Relaxed structures: AuAg2In

In AuAg2In, one In atom in 8 was replaced by Hg or Pb. All runs used one cell of 32 atoms, in which the atoms and the lattice relaxed.

AuAg2In (P4/mmm), relaxed in HSE06:
{"group": "P4/mmm", "cell": {"a": 4.139, "c": 4.335}, "sites": [["Ag", "2f", 0, 0.5, 0], ["Au", "1d", 0.5, 0.5, 0.5], ["In", "1b", 0, 0, 0.5]]}

AuAg2In (P4/mmm), relaxed in HSE12s:
{"group": "P4/mmm", "cell": {"a": 4.138, "c": 4.359}, "sites": [["Ag", "2f", 0, 0.5, 0], ["Au", "1d", 0.5, 0.5, 0.5], ["In", "1b", 0, 0, 0.5]]}

Hg substituting for In in AuAg2In (P4/mmm), 1 in 8, relaxed in r2SCAN:
{"group": "I4/mmm", "cell": {"a": 11.603, "c": 8.731}, "sites": [["Ag", "16k", 0.125, 0.375, 0.25], ["Ag", "16m", 0.1252, 0.1252, 0.2498], ["Au", "8i", 0, 0.2498, 0], ["Au", "8j", 0, 0.2521, 0.5], ["Hg", "2b", 0, 0, 0.5], ["In", "2a", 0, 0, 0], ["In", "4c", 0, 0.5, 0], ["In", "8h", 0.2492, 0.2492, 0.5]]}

Hg substituting for In in AuAg2In (P4/mmm), 1 in 8, relaxed in PBEsol:
{"group": "I4/mmm", "cell": {"a": 11.537, "c": 8.539}, "sites": [["Ag", "16k", 0.125, 0.375, 0.25], ["Ag", "16m", 0.1251, 0.1251, 0.25], ["Au", "8i", 0, 0.25, 0], ["Au", "8j", 0, 0.2514, 0.5], ["Hg", "2b", 0, 0, 0.5], ["In", "2a", 0, 0, 0], ["In", "4c", 0, 0.5, 0], ["In", "8h", 0.2495, 0.2495, 0.5]]}

Hg substituting for In in AuAg2In (P4/mmm), 1 in 8, relaxed in HSE06:
{"group": "I4/mmm", "cell": {"a": 11.637, "c": 8.772}, "sites": [["Ag", "16k", 0.125, 0.375, 0.25], ["Ag", "16m", 0.1252, 0.1252, 0.2503], ["Au", "8i", 0, 0.2518, 0], ["Au", "8j", 0, 0.25, 0.5], ["Hg", "2a", 0, 0, 0], ["In", "2b", 0, 0, 0.5], ["In", "4c", 0, 0.5, 0], ["In", "8h", 0.2492, 0.2492, 0]]}

Hg substituting for In in AuAg2In (P4/mmm), 1 in 8, relaxed in HSE12s:
{"group": "I4/mmm", "cell": {"a": 11.637, "c": 8.812}, "sites": [["Ag", "16k", 0.125, 0.375, 0.25], ["Ag", "16m", 0.1252, 0.1252, 0.2502], ["Au", "8i", 0, 0.2519, 0], ["Au", "8j", 0, 0.25, 0.5], ["Hg", "2a", 0, 0, 0], ["In", "2b", 0, 0, 0.5], ["In", "4c", 0, 0.5, 0], ["In", "8h", 0.2491, 0.2491, 0]]}

Pb substituting for In in AuAg2In (P4/mmm), 1 in 8, relaxed in r2SCAN:
{"group": "I4/mmm", "cell": {"a": 11.75, "c": 8.622}, "sites": [["Ag", "16k", 0.1249, 0.3751, 0.25], ["Ag", "16m", 0.1271, 0.1271, 0.2448], ["Au", "8i", 0, 0.2506, 0], ["Au", "8j", 0, 0.2555, 0.5], ["In", "2a", 0, 0, 0], ["In", "4c", 0, 0.5, 0], ["In", "8h", 0.2478, 0.2478, 0.5], ["Pb", "2b", 0, 0, 0.5]]}

Pb substituting for In in AuAg2In (P4/mmm), 1 in 8, relaxed in PBEsol:
{"group": "I4/mmm", "cell": {"a": 11.671, "c": 8.446}, "sites": [["Ag", "16k", 0.1249, 0.3751, 0.25], ["Ag", "16m", 0.127, 0.127, 0.2455], ["Au", "8i", 0, 0.2507, 0], ["Au", "8j", 0, 0.2548, 0.5], ["In", "2a", 0, 0, 0], ["In", "4c", 0, 0.5, 0], ["In", "8h", 0.2482, 0.2482, 0.5], ["Pb", "2b", 0, 0, 0.5]]}

Pb substituting for In in AuAg2In (P4/mmm), 1 in 8, relaxed in HSE06:
{"group": "I4/mmm", "cell": {"a": 11.798, "c": 8.647}, "sites": [["Ag", "16k", 0.1249, 0.3751, 0.25], ["Ag", "16m", 0.1268, 0.1268, 0.2544], ["Au", "8i", 0, 0.2554, 0], ["Au", "8j", 0, 0.2504, 0.5], ["In", "2b", 0, 0, 0.5], ["In", "4c", 0, 0.5, 0], ["In", "8h", 0.2481, 0.2481, 0], ["Pb", "2a", 0, 0, 0]]}

Pb substituting for In in AuAg2In (P4/mmm), 1 in 8, relaxed in HSE12s:
{"group": "I4/mmm", "cell": {"a": 11.801, "c": 8.681}, "sites": [["Ag", "16k", 0.1249, 0.3751, 0.25], ["Ag", "16m", 0.1268, 0.1268, 0.2457], ["Au", "8i", 0, 0.2503, 0], ["Au", "8j", 0, 0.2554, 0.5], ["In", "2a", 0, 0, 0], ["In", "4c", 0, 0.5, 0], ["In", "8h", 0.2482, 0.2482, 0.5], ["Pb", "2b", 0, 0, 0.5]]}
